Relaxed structures: WMoS3Se

Biaxial strain was applied to WMoS3Se in the (0001) plane. Positive strain is tensile. The atoms and the rest of the lattice relaxed, so that the only stress is the imposed one.

WMoS3Se (P3m1), relaxed in PBE+D3(BJ) (GPAW):
{"group": "P3m1", "cell": {"a": 3.179, "c": 24.531}, "sites": [["Mo", "1a", 0, 0, 0.1212], ["Mo", "1c", "2/3", "1/3", 0.3745], ["S", "1a", 0, 0, 0.8115], ["S", "1a", 0, 0, 0.9392], ["S", "1c", "2/3", "1/3", 0.0578], ["S", "1c", "2/3", "1/3", 0.1846], ["S", "1c", "2/3", "1/3", 0.565], ["S", "1c", "2/3", "1/3", 0.6927], ["Se", "1a", 0, 0, 0.3048], ["Se", "1a", 0, 0, 0.4442], ["W", "1a", 0, 0, 0.6289], ["W", "1c", "2/3", "1/3", 0.8754]]}

WMoS3Se (P3m1), -2% biaxial strain in the (0001) plane, relaxed in PBE+D3(BJ) (GPAW):
{"group": "P3m1", "cell": {"a": 3.116, "c": 24.707}, "sites": [["Mo", "1a", 0, 0, 0.121], ["Mo", "1c", "2/3", "1/3", 0.3745], ["S", "1a", 0, 0, 0.811], ["S", "1a", 0, 0, 0.9397], ["S", "1c", "2/3", "1/3", 0.0572], ["S", "1c", "2/3", "1/3", 0.1849], ["S", "1c", "2/3", "1/3", 0.5647], ["S", "1c", "2/3", "1/3", 0.6934], ["Se", "1a", 0, 0, 0.3043], ["Se", "1a", 0, 0, 0.4447], ["W", "1a", 0, 0, 0.6291], ["W", "1c", "2/3", "1/3", 0.8754]]}

WMoS3Se (P3m1), -1% biaxial strain in the (0001) plane, relaxed in PBE+D3(BJ) (GPAW):
{"group": "P3m1", "cell": {"a": 3.148, "c": 24.619}, "sites": [["Mo", "1a", 0, 0, 0.1211], ["Mo", "1c", "2/3", "1/3", 0.3746], ["S", "1a", 0, 0, 0.8113], ["S", "1a", 0, 0, 0.9394], ["S", "1c", "2/3", "1/3", 0.0575], ["S", "1c", "2/3", "1/3", 0.1848], ["S", "1c", "2/3", "1/3", 0.5649], ["S", "1c", "2/3", "1/3", 0.6931], ["Se", "1a", 0, 0, 0.3046], ["Se", "1a", 0, 0, 0.4445], ["W", "1a", 0, 0, 0.629], ["W", "1c", "2/3", "1/3", 0.8753]]}

WMoS3Se (P3m1), +1% biaxial strain in the (0001) plane, relaxed in PBE+D3(BJ) (GPAW):
{"group": "P3m1", "cell": {"a": 3.211, "c": 24.448}, "sites": [["Mo", "1a", 0, 0, 0.1212], ["Mo", "1c", "2/3", "1/3", 0.3745], ["S", "1a", 0, 0, 0.8118], ["S", "1a", 0, 0, 0.939], ["S", "1c", "2/3", "1/3", 0.058], ["S", "1c", "2/3", "1/3", 0.1845], ["S", "1c", "2/3", "1/3", 0.5652], ["S", "1c", "2/3", "1/3", 0.6925], ["Se", "1a", 0, 0, 0.3051], ["Se", "1a", 0, 0, 0.4439], ["W", "1a", 0, 0, 0.6289], ["W", "1c", "2/3", "1/3", 0.8754]]}

WMoS3Se (P3m1), +2% biaxial strain in the (0001) plane, relaxed in PBE+D3(BJ) (GPAW):
{"group": "P3m1", "cell": {"a": 3.243, "c": 24.365}, "sites": [["Mo", "1a", 0, 0, 0.1213], ["Mo", "1c", "2/3", "1/3", 0.3745], ["S", "1a", 0, 0, 0.812], ["S", "1a", 0, 0, 0.9388], ["S", "1c", "2/3", "1/3", 0.0583], ["S", "1c", "2/3", "1/3", 0.1844], ["S", "1c", "2/3", "1/3", 0.5654], ["S", "1c", "2/3", "1/3", 0.6922], ["Se", "1a", 0, 0, 0.3053], ["Se", "1a", 0, 0, 0.4437], ["W", "1a", 0, 0, 0.6288], ["W", "1c", "2/3", "1/3", 0.8754]]}

WMoS3Se (P3m1), +2% biaxial strain in the (0001) plane, other dimensions held, relaxed in PBE+D3(BJ) (GPAW):
{"group": "P3m1", "cell": {"a": 3.243, "c": 24.531}, "sites": [["Mo", "1a", 0, 0, 0.1213], ["Mo", "1c", "2/3", "1/3", 0.3745], ["S", "1a", 0, 0, 0.8124], ["S", "1a", 0, 0, 0.9384], ["S", "1c", "2/3", "1/3", 0.0587], ["S", "1c", "2/3", "1/3", 0.184], ["S", "1c", "2/3", "1/3", 0.5658], ["S", "1c", "2/3", "1/3", 0.6918], ["Se", "1a", 0, 0, 0.3058], ["Se", "1a", 0, 0, 0.4433], ["W", "1a", 0, 0, 0.6288], ["W", "1c", "2/3", "1/3", 0.8753]]}
